Relaxed structures: ScAuSn

In ScAuSn, a fraction x of the Sn atoms was replaced by Zn. Every composition used one cell of 9 atoms with 3 of these sites, and the atoms and the lattice relaxed.

Sc3Au3ZnSn2 (Amm2), unstable to distortion according to a learned potential, relaxed in PBEsol (doubtful: the k-mesh, or the interpolation on it, may be too coarse):
{"group": "Amm2", "cell": {"a": 3.679, "b": 13.035, "c": 7.309}, "sites": [["Au", "2a", 0, 0, 0.9852], ["Au", "4e", 0.5, 0.1618, 0.5066], ["Sc", "2a", 0, 0, 0.4112], ["Sc", "4d", 0, 0.1889, 0.7987], ["Sn", "4e", 0.5, 0.137, 0.1336], ["Zn", "2b", 0.5, 0, 0.726]]}

Sc3Au3ZnSn2 (Amm2), unstable to distortion according to a learned potential, relaxed in HSE06 (doubtful: the k-mesh, or the interpolation on it, may be too coarse):
{"group": "Amm2", "cell": {"a": 3.744, "b": 13.06, "c": 7.357}, "sites": [["Au", "2a", 0, 0, 0.988], ["Au", "4e", 0.5, 0.1627, 0.5052], ["Sc", "2a", 0, 0, 0.413], ["Sc", "4d", 0, 0.1889, 0.7971], ["Sn", "4e", 0.5, 0.1356, 0.1331], ["Zn", "2b", 0.5, 0, 0.7282]]}

Sc3Au3Zn2Sn (Amm2), relaxed in PBEsol (doubtful: the k-mesh, or the interpolation on it, may be too coarse):
{"group": "Amm2", "cell": {"a": 3.454, "b": 12.733, "c": 7.541}, "sites": [["Au", "2a", 0, 0, 0.984], ["Au", "4e", 0.5, 0.1686, 0.5055], ["Sc", "2a", 0, 0, 0.6213], ["Sc", "4d", 0, 0.2035, 0.1953], ["Sn", "2b", 0.5, 0, 0.2705], ["Zn", "4e", 0.5, 0.1395, 0.8613]]}

Sc3Au3Zn2Sn (Amm2), relaxed in HSE06 (doubtful: the k-mesh, or the interpolation on it, may be too coarse):
{"group": "Amm2", "cell": {"a": 3.492, "b": 12.868, "c": 7.614}, "sites": [["Au", "2a", 0, 0, 0.0135], ["Au", "4e", 0.5, 0.1679, 0.4957], ["Sc", "2a", 0, 0, 0.3774], ["Sc", "4d", 0, 0.204, 0.8063], ["Sn", "2b", 0.5, 0, 0.7292], ["Zn", "4e", 0.5, 0.139, 0.1379]]}

ScAuZn (P-62m), relaxed in PBEsol (doubtful: the k-mesh, or the interpolation on it, may be too coarse):
{"group": "P-62m", "cell": {"a": 7.4, "c": 3.319}, "sites": [["Au", "1a", 0, 0, 0], ["Au", "2d", "1/3", "2/3", 0.5], ["Sc", "3f", 0, 0.3914, 0], ["Zn", "3g", 0, 0.7205, 0.5]]}

ScAuZn (P-62m), relaxed in HSE06 (doubtful: the k-mesh, or the interpolation on it, may be too coarse):
{"group": "P-62m", "cell": {"a": 7.489, "c": 3.369}, "sites": [["Au", "1a", 0, 0, 0], ["Au", "2d", "1/3", "2/3", 0.5], ["Sc", "3f", 0, 0.3935, 0], ["Zn", "3g", 0, 0.7216, 0.5]]}
